Orthorhombic IrCo4Al7 from first principles

IrCo4Al7 was modelled from IrCu4Al7 (Pmmm; itself made from Al2Cu by substitution) by replacing Cu by Co.

Structure relaxed by PBE in the program VASP. Relaxed separately: the machine-learned potential SevenNet-l3i5.

Computing times, on virtual CPUs of a shared server
Method | k-points | One run
PBE (VASP) | 8×6×4 | 3 min on 4 CPUs
SevenNet-l3i5 | n/a | 1.5 s on 1 CPU
One run is the wall time to compute the 12-atom cell from scratch, at fixed geometry with those k-points, plus any analysis of its bands, orbitals and charges, which differs between methods.

A machine-learned potential finds that this structure, once disturbed, distorts and gains at least 11 meV per atom. The density of states is a broadened average over interpolated bands, and can be 20% or more from the value at the Fermi level itself. The properties listed below are for a state with no moment on Co.

The crystal is orthorhombic (Pmmm). Its primitive cell in POSCAR format:
IrCo4Al7
1.0
4.1692 0 0
0 5.2891 0
0 0 8.1316
Al Co Ir
7 4 1
Direct
0 0.5 0.7575
0.5 0 0
0 0 0.7468
0.5 0.5 0.5
0 0.5 0.2425
0.5 0 0.5
0 0 0.2532
0 0.759 0
0 0.241 0
0 0.7472 0.5
0 0.2528 0.5
0.5 0.5 0

Method | Formation energy (eV/atom) | Volume per atom (Å³) | Bulk modulus (GPa) | Density of states within 0.4 eV of E_F (states/eV per atom)
PBE | −0.343 | 14.94 | n/a | 0.63
SevenNet-l3i5 | −0.416 | 14.89 | 145 | n/a

It has no band gap in PBE, and the states at the Fermi level are mainly Co d and Ir d.

At 0 K, SevenNet-l3i5 finds it unstable, with imaginary vibration at the zone centre (down to 59i cm⁻¹).